Ta2GeSn (P-6m2)

Ta2GeSn was modelled from Si2GeSn (P-6m2; itself made from Ge by substitution) by replacing Si by Ta.

Method
Structure relaxed by PBEsol in a DFT program. Relaxed separately: the machine-learned potential PET-MAD-S 1.6 and r2SCAN.

Computing times, on virtual CPUs of a shared Intel Xeon (Granite Rapids) server
Method | k-points | One run
PBEsol | 10×10×3 | 1.9 min on 1 CPU
r2SCAN | 10×10×3 | 60 s on 1 CPU
PET-MAD-S 1.6 | n/a | under 1 s on 1 CPU
One run is the wall time to compute the 8-atom cell from scratch, at fixed geometry with those k-points, plus any analysis of its bands, orbitals and charges, which differs between methods.

A machine-learned potential finds that this structure, once disturbed, distorts and gains at least 939 meV per atom. The density of states is a broadened average over interpolated bands, and can be 20% or more from the value at the Fermi level itself.

Structure
data_Ta2GeSn
_symmetry_space_group_name_H-M 'P-6m2'
_symmetry_Int_Tables_number 187
_cell_length_a 4.436
_cell_length_b 4.436
_cell_length_c 12.427
_cell_angle_alpha 90
_cell_angle_beta 90
_cell_angle_gamma 120
loop_
_atom_site_label
_atom_site_fract_x
_atom_site_fract_y
_atom_site_fract_z
Ta1 0 0 0.1025
Ta2 0.3333 0.6667 0.1182
Ge1 0.6667 0.3333 0.3986
Sn1 0 0 0.3213

Stability
At 0 K, PET-MAD-S 1.6 finds it unstable, with imaginary vibration at the zone centre (down to 61i cm⁻¹). In PBEsol it is unstable against its elements.

Properties
Property | PBEsol | PET-MAD-S 1.6 | r2SCAN
Formation energy (eV/atom) | 1.232 | 1.266 | 1.255
Volume per atom (Å³) | 26.47 | 27.30 | 26.95
Density of states at E_F (states/eV per atom) | 0.96 | n/a | 0.82

It has no band gap in PBEsol, and the states at the Fermi level are mainly Ta d.